CaMg2SbAs (P-3m1)

CaMg2SbAs was built from CaMg2Sb2 (P-3m1) by making a 2 + 2 superlattice of Sb and As (0001) planes.

Method
VASP relaxed the cell in PBEsol, with PBE PAW potentials (Mg, Ca_sv, As, Sb), a 450 eV cutoff, Gaussian smearing of 0.02 eV. A copy was also relaxed with the machine-learned potential PET-OMAD-S.

Computing times, on virtual CPUs of a shared Intel Xeon server
Method | k-points | One run
PBEsol (VASP) | 7×7×2 | 93 s on 1 CPU
PET-OMAD-S | n/a | under 1 s on 1 CPU
One run is the wall time to compute the 10-atom cell from scratch, at fixed geometry with those k-points, plus any analysis of its bands, orbitals and charges, which differs between methods.

Structure
The crystal is trigonal (P-3m1). Its primitive cell in extended XYZ format, in Å:
10
Lattice="4.4921 0 0 -2.2461 3.8903 0 0 0 14.5197" pbc="T T T"
Mg 2.246 1.297 2.679
Mg 2.246 1.297 9.929
Mg 0 2.594 4.58
Mg 0 2.594 11.851
Ca 0 0 0.187
Ca 0 0 7.073
As 0 2.594 1.876
As 2.246 1.297 5.384
Sb 0 2.594 8.923
Sb 2.246 1.297 12.857

Properties
Band gap (eV): PBEsol gives 0.89
Formation energy (eV/atom): PBEsol gives −0.811, PET-OMAD-S gives −0.821
Volume per atom (Å³): PBEsol gives 25.37, PET-OMAD-S gives 25.27
Bulk modulus (GPa): PBEsol gives 47, PET-OMAD-S gives 44
Harmonic-mean electron mass (m_e): PBEsol gives 0.485
Harmonic-mean hole mass (m_e): PBEsol gives 0.24
Shear modulus (GPa): PBEsol gives 31, PET-OMAD-S gives 30
Debye temperature from elasticity (K): PBEsol gives 325, PET-OMAD-S gives 320

In PBEsol the gap is indirect; the valence edge is mainly Sb p.

Stability
At 0 K, PBEsol finds no imaginary vibration at the zone centre.